Crystal record: TaNb2VC4 (P3m1)

This crystal was derived from TaNb2SiC4 (P3m1; itself made from SiC by substitution) by replacing Si by V.

r2SCAN: meta-GGA DFT (our DFT code), gave the structure
HSE06: hybrid DFT (our DFT code), relaxed for itself
PBEsol: plane-wave DFT (our DFT code), relaxed for itself

Computing times, on virtual CPUs of a shared Intel Xeon server
Method | k-points | One run
r2SCAN (our DFT code) | 12×12×3 | 82 s on 1 CPU
PBEsol (our DFT code) | 12×12×3 | 52 s on 1 CPU
r2SCAN+rVV10 (our DFT code) | 12×12×3 | 55 s on 1 CPU
HSE06 (our DFT code) | 10×10×3 | 2.1 min on 4 CPUs
RPA@r2SCAN (VASP) | n/a | not given
One run is the wall time to compute the 8-atom cell from scratch, at fixed geometry with those k-points, plus any analysis of its bands, orbitals and charges, which differs between methods. The RPA's time for a cell covers about twenty starts of its program, on the primitive cell and several k-meshes, which count as one run.

The cell's proportions changed by 45% as it relaxed. A machine-learned potential finds that this structure, once disturbed, distorts and gains at least 365 meV per atom. The formation energy's elemental references include diamond-cubic C. HSE06 tends to make a metal's bands too wide and its moments too large, so a GGA is often nearer to measurement. The density of states is a broadened average over interpolated bands, and can be 20% or more from the value at the Fermi level itself.

The crystal is trigonal (P3m1). Its primitive cell in JSON:
{"lattice_angstrom": [[3.6256, 0.0, 0.0], [-1.8128, 3.1399, 0.0], [0.0, 0.0, 8.6547]], "species": ["C", "C", "C", "C", "V", "Nb", "Nb", "Ta"], "fractional": [[0.6667, 0.3333, 0.7046], [0.3333, 0.6667, 0.2281], [0.0, 0.0, 0.4746], [0.0, 0.0, 0.9617], [0.0, 0.0, 0.7201], [0.6667, 0.3333, 0.9469], [0.3333, 0.6667, 0.4869], [0.0, 0.0, 0.2291]]}

Property | r2SCAN | HSE06 | PBEsol
Formation energy (eV/atom) | −0.257 | −0.189 | −0.134
Volume per atom (Å³) | 12.32 | 12.13 | 12.05
Density of states at E_F (states/eV per atom) | 0.63 | 0.51 | 0.65
Highest phonon at Γ (cm⁻¹) | 702 | n/a | 720

It has no band gap in r2SCAN, and the states at the Fermi level are mainly Nb d and V d. It has none in HSE06 either.

At 0 K, r2SCAN finds no imaginary vibration at the zone centre, though PBEsol finds it unstable against strain. The RPA's numerical error is about 5 meV per atom in a crystal with a clear gap and 15 in one without, or at times three times that, so it doesn't resolve smaller differences. In RPA@r2SCAN (VASP), at the r2SCAN geometry, this crystal's formation energy from the elements is −0.131 eV/atom.